Relaxed structures: Zr3TiO8

In Zr3TiO8, one O atom in 16 (3-fold site) was replaced by N, F or Cl. All runs used one cell of 24 atoms, in which the atoms and the lattice relaxed.

Zr3TiO8 (Fmm2), relaxed in r2SCAN (VASP):
{"group": "Fmm2", "cell": {"a": 7.135, "b": 7.136, "c": 10.461}, "sites": [["O", "8c", 0, 0.2077, 0.6568], ["O", "8c", 0, 0.2226, 0.9081], ["O", "8d", 0.2078, 0, 0.3432], ["O", "8d", 0.2225, 0, 0.0919], ["Ti", "4a", 0, 0, 0], ["Zr", "4a", 0, 0, 0.5], ["Zr", "8b", 0.25, 0.25, 0.25]]}

Zr3TiO8 (started in Fmm2), relaxed in PBE (VASP) (doubtful: it relaxed to a cell whose proportions differ from the given one's by over 8%):
{"group": "I-42m", "cell": {"a": 5.073, "c": 10.558}, "sites": [["O", "8i", 0.2065, 0.2065, 0.3417], ["O", "8i", 0.2229, 0.2229, 0.0905], ["Ti", "2a", 0, 0, 0], ["Zr", "2b", 0, 0, 0.5], ["Zr", "4d", 0, 0.5, 0.25]]}

N substituting for O (3-fold site) in Zr3TiO8 (Fmm2), 1 in 16, spin-polarized, relaxed in r2SCAN (VASP):
24
Lattice="-2.4814 2.4814 5.0973 2.8121 -2.8121 5.4128 4.8647 4.8647 0" pbc="T T T"
Ti 0.02 -0.02 0.24
O 1.315 1.351 1.639
O 3.514 3.55 1.639
Zr 2.521 -0.019 2.637
Zr 4.883 2.344 2.637
N -0.844 0.844 3.507
O 1.033 3.832 3.516
O 1.224 -1.224 3.636
O 4.273 0.591 3.588
O 1.742 1.119 4.359
O 3.745 3.123 4.359
Zr 0.172 -0.172 5.221
Ti 2.615 2.25 5.487
O -1.24 1.24 6.125
O 1.327 3.538 6.133
O 1.565 -1.565 6.294
O 3.845 1.02 6.293
O 1.228 0.948 6.873
O 3.917 3.637 6.873
Zr 2.622 -0.206 7.865
Zr 5.07 2.243 7.865
O 1.443 0.579 9.593
O 4.286 3.422 9.593
Zr 2.768 2.097 10.466

N substituting for O (3-fold site) in Zr3TiO8 (Fmm2), 1 in 16, spin-polarized, relaxed in PBE (VASP) (doubtful: it relaxed to a cell whose proportions differ from the given one's by over 8%):
24
Lattice="-2.4868 2.4868 5.1341 2.8247 -2.8247 5.4581 4.9044 4.9044 0" pbc="T T T"
Ti 0.025 -0.025 0.222
O 1.348 1.376 1.664
O 3.529 3.557 1.664
Zr 2.54 -0.012 2.658
Zr 4.916 2.365 2.658
N -0.856 0.856 3.533
O 1.039 3.866 3.528
O 4.29 0.614 3.612
O 1.223 -1.223 3.652
O 1.75 1.122 4.403
O 3.782 3.155 4.403
Zr 0.172 -0.172 5.258
Ti 2.646 2.258 5.514
O -1.244 1.244 6.162
O 1.357 3.548 6.171
O 1.584 -1.584 6.342
O 3.873 1.031 6.335
O 1.227 0.935 6.94
O 3.97 3.677 6.94
Zr 2.639 -0.21 7.928
Zr 5.115 2.265 7.928
O 1.465 0.587 9.679
O 4.317 3.44 9.679
Zr 2.8 2.104 10.556

F substituting for O (3-fold site) in Zr3TiO8 (Fmm2), 1 in 16, spin-polarized, relaxed in r2SCAN (VASP):
24
Lattice="-2.4394 2.4394 5.0465 2.8644 -2.8644 5.4555 4.8638 4.8638 0" pbc="T T T"
Ti 0.054 -0.054 0.303
O 1.286 1.324 1.618
O 3.54 3.578 1.618
Zr 2.514 -0.009 2.658
Zr 4.873 2.35 2.658
F -0.784 0.784 3.387
O 1.108 3.756 3.473
O 1.314 -1.314 3.672
O 4.252 0.612 3.651
O 1.65 1.079 4.336
O 3.785 3.214 4.336
Zr 0.292 -0.292 5.274
Ti 2.642 2.222 5.495
O -1.138 1.138 6.088
O 1.346 3.517 6.123
O 3.904 0.96 6.345
O 1.58 -1.58 6.371
O 1.329 0.931 6.875
O 3.933 3.535 6.875
Zr 2.699 -0.221 7.846
Zr 5.085 2.165 7.846
O 1.618 0.444 9.575
O 4.42 3.245 9.575
Zr 2.875 1.989 10.437

F substituting for O (3-fold site) in Zr3TiO8 (Fmm2), 1 in 16, spin-polarized, relaxed in PBE (VASP) (doubtful: it relaxed to a cell whose proportions differ from the given one's by over 8%):
24
Lattice="-2.4316 2.4316 5.077 2.905 -2.905 5.5366 4.8923 4.8923 0" pbc="T T T"
Ti 0.071 -0.071 0.303
O 1.313 1.337 1.648
O 3.555 3.579 1.648
Zr 2.536 -0.009 2.694
Zr 4.901 2.356 2.694
F -0.79 0.79 3.391
O 1.119 3.773 3.48
O 1.329 -1.329 3.704
O 4.276 0.617 3.683
O 1.678 1.06 4.402
O 3.832 3.215 4.402
Zr 0.047 4.845 5.027
Zr 0.331 -0.331 5.342
Ti 2.695 2.197 5.546
O -1.117 1.117 6.132
O 1.39 3.503 6.161
O 1.627 -1.627 6.436
O 3.956 0.936 6.417
O 1.355 0.894 6.961
O 3.998 3.537 6.961
Zr 2.74 -0.248 7.932
Zr 5.141 2.153 7.932
O 1.676 0.407 9.695
O 4.486 3.217 9.695

Cl substituting for O (3-fold site) in Zr3TiO8 (Fmm2), 1 in 16, spin-polarized, relaxed in r2SCAN (VASP):
24
Lattice="-2.1514 2.1514 4.9303 3.2223 -3.2223 5.947 4.9741 4.9741 0" pbc="T T T"
O 1.476 1.292 1.659
O 3.682 3.499 1.659
Zr 2.577 -0.085 2.812
Zr 5.059 2.397 2.812
O 1.408 3.566 3.298
Cl -0.537 0.537 3.497
O 4.163 0.811 3.837
O 1.561 -1.561 3.915
O 1.882 0.794 4.644
O 4.18 3.092 4.644
Zr 0.606 4.368 5.052
Ti -1.992 1.992 5.206
Ti 3.255 1.719 5.485
Zr 0.727 -0.727 5.651
O 1.891 3.083 6.114
O -0.76 0.76 6.264
O 4.385 0.589 6.636
O 2.007 -2.007 6.791
O 1.767 0.56 7.159
O 4.414 3.207 7.159
Zr 3.149 -0.541 8.154
Zr 5.515 1.825 8.154
O 2.267 0.041 9.963
O 4.933 2.707 9.963

Cl substituting for O (3-fold site) in Zr3TiO8 (Fmm2), 1 in 16, spin-polarized, relaxed in PBE (VASP) (doubtful: it relaxed to a cell whose proportions differ from the given one's by over 8%):
24
Lattice="-2.1639 2.1639 4.9719 3.224 -3.224 5.9824 5.0353 5.0353 0" pbc="T T T"
O 1.512 1.338 1.694
O 3.697 3.523 1.694
Zr 2.58 -0.075 2.834
Zr 5.11 2.456 2.834
O 1.395 3.64 3.314
Cl -0.539 0.539 3.504
O 4.178 0.857 3.826
O 1.551 -1.551 3.934
O 1.9 0.791 4.687
O 4.244 3.136 4.687
Zr 0.636 4.4 5.116
Ti -2.003 2.003 5.2
Ti 3.287 1.749 5.492
Zr 0.722 -0.722 5.695
O 1.928 3.107 6.132
O -0.788 0.788 6.293
O 4.398 0.637 6.679
O 2.022 -2.022 6.815
O 1.734 0.549 7.24
O 4.486 3.301 7.24
Zr 3.159 -0.519 8.211
Zr 5.554 1.877 8.211
O 2.284 0.043 10.06
O 4.993 2.751 10.06
